Relaxed structures: Nb2MoWS8

Biaxial strain was applied to a sheet of Nb2MoWS8 in its plane. Positive strain is tensile. Only the atoms relaxed in the strained cells.

A sheet of Nb2MoWS8, relaxed in PBE (Quantum ESPRESSO):
12
Lattice="3.2637 0 0 0 11.3469 0 0 0 16.1687" pbc="T T F"
S 0 1.888 6.54
S 1.632 4.635 6.508
S 0 7.579 6.546
S 1.632 10.477 6.503
W 1.632 0.968 8.084
Mo 0 3.751 8.084
Nb 1.632 6.497 8.084
Nb 0 9.532 8.084
S 0 1.888 9.629
S 0 7.579 9.623
S 1.632 4.635 9.661
S 1.632 10.477 9.665

A sheet of Nb2MoWS8, -1% biaxial strain in its plane, relaxed in PBE (Quantum ESPRESSO):
12
Lattice="3.2312 0 0 0 11.2331 0 0 0 16.1687" pbc="T T F"
S 0 1.871 6.528
S 1.616 4.589 6.495
S 0 7.502 6.537
S 1.616 10.37 6.492
W 1.616 0.959 8.084
Mo 0 3.715 8.084
Nb 1.616 6.428 8.084
Nb 0 9.437 8.084
S 0 1.871 9.641
S 0 7.502 9.632
S 1.616 4.589 9.674
S 1.616 10.37 9.677

A sheet of Nb2MoWS8, -0.5% biaxial strain in its plane, relaxed in PBE (Quantum ESPRESSO):
12
Lattice="3.2475 0 0 0 11.2899 0 0 0 16.1687" pbc="T T F"
S 0 1.88 6.534
S 1.624 4.612 6.501
S 0 7.541 6.542
S 1.624 10.424 6.498
W 1.624 0.964 8.084
Mo 0 3.733 8.084
Nb 1.624 6.462 8.084
Nb 0 9.484 8.084
S 0 1.88 9.635
S 0 7.541 9.627
S 1.624 4.612 9.668
S 1.624 10.424 9.671

A sheet of Nb2MoWS8, +0.5% biaxial strain in its plane, relaxed in PBE (Quantum ESPRESSO):
12
Lattice="3.2802 0 0 0 11.4033 0 0 0 16.1687" pbc="T T F"
S 0 1.896 6.546
S 1.64 4.658 6.516
S 0 7.617 6.55
S 1.64 10.529 6.509
W 1.64 0.972 8.084
Mo 0 3.768 8.084
Nb 1.64 6.533 8.084
Nb 0 9.578 8.084
S 0 1.896 9.623
S 0 7.617 9.619
S 1.64 4.658 9.653
S 1.64 10.529 9.66

A sheet of Nb2MoWS8, +1% biaxial strain in its plane, relaxed in PBE (Quantum ESPRESSO):
12
Lattice="3.2965 0 0 0 11.4601 0 0 0 16.1687" pbc="T T F"
S 1.648 4.682 6.524
S 1.648 10.582 6.515
S 0 1.904 6.552
S 0 7.655 6.553
W 1.648 0.976 8.084
Mo 0 3.785 8.084
Nb 1.648 6.571 8.084
Nb 0 9.625 8.084
S 0 1.904 9.616
S 1.648 4.682 9.645
S 0 7.655 9.616
S 1.648 10.582 9.654
